Au2GeSe3 (P31m)

This crystal was built from Cu2GeSe3 (Cc) by replacing Cu by Au, then relaxing it anew from a structure of space group P31m.

GPAW relaxed the cell in PBEsol, with GPAW's PBE PAW data sets, plane waves to 550 eV, Gaussian smearing of 0.1 eV. That geometry also served for TASK (VASP). A copy was also relaxed with the machine-learned potential PET-MAD-S 1.6.

Computing times, on virtual CPUs of a shared AMD EPYC server
Method | k-points | One run
PBEsol (GPAW) | 6×6×5 | 3 min on 4 CPUs
TASK (VASP) | 6×6×5 | not given
r2SCAN (VASP) | 6×6×5 | not given
HSE06 (VASP) | 3×3×3 | not given
PET-MAD-S 1.6 | n/a | under 1 s on 1 CPU
One run is the wall time to compute the 12-atom cell from scratch, at fixed geometry with those k-points, plus any analysis of its bands, orbitals and charges, which differs between methods.

A machine-learned potential finds that this structure, once disturbed, distorts and gains at least 49 meV per atom. TASK is a meta-GGA for band gaps, whose exchange depends strongly on the kinetic energy density, with LDA correlation. The density of states is a broadened average over interpolated bands, and can be 20% or more from the value at the Fermi level itself.

data_Au2GeSe3
_symmetry_space_group_name_H-M 'P31m'
_symmetry_Int_Tables_number 157
_cell_length_a 7.248
_cell_length_b 7.248
_cell_length_c 6.716
_cell_angle_alpha 90
_cell_angle_beta 90
_cell_angle_gamma 120
loop_
_atom_site_label
_atom_site_fract_x
_atom_site_fract_y
_atom_site_fract_z
Au1 0 0 0.9975
Au2 0 0.3349 0.459
Ge1 0.3333 0.6667 0.9906
Se1 0 0 0.3795
Se2 0.3333 0.6667 0.356
Se3 0 0.3428 0.8548

At 0 K, PET-MAD-S 1.6 finds it unstable, with imaginary vibration at the zone centre (down to 34i cm⁻¹). In PBEsol another structure, of space group Cc, lies 123 meV/atom lower.

Formation energy (eV/atom): PBEsol gives 0.049, PET-MAD-S 1.6 gives 0.034
Volume per atom (Å³): PBEsol gives 25.46, PET-MAD-S 1.6 gives 25.74
Density of states within 0.4 eV of E_F (states/eV per atom): PBEsol gives 0.52, TASK gives 0.45

It has no band gap in PBEsol. Local-orbital PBEsol in the program SIESTA disagrees on the formation energy, giving 0.219 eV/atom.